Relaxed structures: HgZn2SeTe2

Biaxial strain was applied to HgZn2SeTe2 in the (10-10) plane. Positive strain is tensile. Indices refer to the conventional cell of the ordered crystal (P3m1). The atoms and the rest of the lattice relaxed, so that the only stress is the imposed one.

HgZn2SeTe2 (P3m1), relaxed in r2SCAN:
{"group": "P3m1", "cell": {"a": 4.34, "c": 10.594}, "sites": [["Hg", "1b", "1/3", "2/3", 0.5083], ["Se", "1a", 0, 0, 0.5986], ["Te", "1b", "1/3", "2/3", 0.2427], ["Te", "1c", "2/3", "1/3", 0.9111], ["Zn", "1a", 0, 0, 0.829], ["Zn", "1c", "2/3", "1/3", 0.1604]]}

HgZn2SeTe2 (P3m1), relaxed in PBEsol:
{"group": "P3m1", "cell": {"a": 4.307, "c": 10.505}, "sites": [["Hg", "1b", "1/3", "2/3", 0.5086], ["Se", "1a", 0, 0, 0.5979], ["Te", "1b", "1/3", "2/3", 0.2428], ["Te", "1c", "2/3", "1/3", 0.9109], ["Zn", "1a", 0, 0, 0.8291], ["Zn", "1c", "2/3", "1/3", 0.1607]]}

HgZn2SeTe2 (P3m1), +1.5% biaxial strain in the (10-10) plane, relaxed in r2SCAN:
{"group": "Cm", "cell": {"a": 7.422, "b": 4.406, "c": 10.752, "beta": 90.65}, "sites": [["Hg", "2a", 0.4982, 0.5, 0.4926], ["Se", "2a", 0.3344, 0, 0.4005], ["Te", "2a", 0.0008, 0, 0.7566], ["Te", "2a", 0.1682, 0.5, 0.0881], ["Zn", "2a", 0.1656, 0.5, 0.8404], ["Zn", "2a", 0.3329, 0, 0.1718]]}

HgZn2SeTe2 (P3m1), +1.5% biaxial strain in the (10-10) plane, relaxed in PBEsol:
{"group": "Cm", "cell": {"a": 7.361, "b": 4.372, "c": 10.663, "beta": 90.57}, "sites": [["Hg", "2a", 0.4991, 0.5, 0.492], ["Se", "2a", 0.3351, 0, 0.4014], ["Te", "2a", 0.0006, 0, 0.7562], ["Te", "2a", 0.1682, 0.5, 0.0881], ["Zn", "2a", 0.1648, 0.5, 0.8402], ["Zn", "2a", 0.3323, 0, 0.1722]]}

HgZn2SeTe2 (P3m1), +3% biaxial strain in the (10-10) plane, relaxed in r2SCAN:
{"group": "Cm", "cell": {"a": 7.333, "b": 4.471, "c": 10.911, "beta": 91.25}, "sites": [["Hg", "2a", 0.0033, 0, 0.5067], ["Se", "2a", 0.1644, 0.5, 0.6003], ["Te", "2a", 0.3306, 0, 0.9125], ["Te", "2a", 0.4985, 0.5, 0.2441], ["Zn", "2a", 0.1677, 0.5, 0.8274], ["Zn", "2a", 0.3355, 0, 0.1589]]}

HgZn2SeTe2 (P3m1), +3% biaxial strain in the (10-10) plane, relaxed in PBEsol:
{"group": "Cm", "cell": {"a": 7.268, "b": 4.436, "c": 10.821, "beta": 91.3}, "sites": [["Hg", "2a", 0.4972, 0.5, 0.4926], ["Se", "2a", 0.3361, 0, 0.4006], ["Te", "2a", 0.0014, 0, 0.7554], ["Te", "2a", 0.1696, 0.5, 0.0874], ["Zn", "2a", 0.1638, 0.5, 0.8408], ["Zn", "2a", 0.3319, 0, 0.1731]]}

HgZn2SeTe2 (P3m1), +4.5% biaxial strain in the (10-10) plane, relaxed in r2SCAN:
{"group": "Cm", "cell": {"a": 7.248, "b": 4.536, "c": 11.07, "beta": 91.76}, "sites": [["Hg", "2a", 0.4956, 0.5, 0.4936], ["Se", "2a", 0.3368, 0, 0.399], ["Te", "2a", 0.0021, 0, 0.7554], ["Te", "2a", 0.1705, 0.5, 0.0869], ["Zn", "2a", 0.1634, 0.5, 0.8417], ["Zn", "2a", 0.3316, 0, 0.1734]]}

HgZn2SeTe2 (P3m1), +4.5% biaxial strain in the (10-10) plane, relaxed in PBEsol:
{"group": "Cm", "cell": {"a": 7.181, "b": 4.501, "c": 10.98, "beta": 92.01}, "sites": [["Hg", "2a", 0.4956, 0.5, 0.4932], ["Se", "2a", 0.3371, 0, 0.3999], ["Te", "2a", 0.0021, 0, 0.7548], ["Te", "2a", 0.1708, 0.5, 0.0868], ["Zn", "2a", 0.1629, 0.5, 0.8415], ["Zn", "2a", 0.3315, 0, 0.1738]]}

HgZn2SeTe2 (P3m1), +4.5% biaxial strain in the (10-10) plane, other dimensions held, relaxed in r2SCAN:
{"group": "Cm", "cell": {"a": 7.518, "b": 4.536, "c": 11.07, "beta": 90.0}, "sites": [["Hg", "2a", 0.4978, 0.5, 0.5081], ["Se", "2a", 0.335, 0, 0.6], ["Te", "2a", 0.0017, 0, 0.2439], ["Te", "2a", 0.1685, 0.5, 0.9119], ["Zn", "2a", 0.1652, 0.5, 0.1591], ["Zn", "2a", 0.3319, 0, 0.827]]}

HgZn2SeTe2 (P3m1), +4.5% biaxial strain in the (10-10) plane, other dimensions held, relaxed in PBEsol:
{"group": "Cm", "cell": {"a": 7.46, "b": 4.501, "c": 10.978, "beta": 90.0}, "sites": [["Hg", "2a", 0.4974, 0.5, 0.5087], ["Se", "2a", 0.3353, 0, 0.599], ["Te", "2a", 0.0018, 0, 0.2444], ["Te", "2a", 0.169, 0.5, 0.9119], ["Zn", "2a", 0.1647, 0.5, 0.1594], ["Zn", "2a", 0.3317, 0, 0.8266]]}
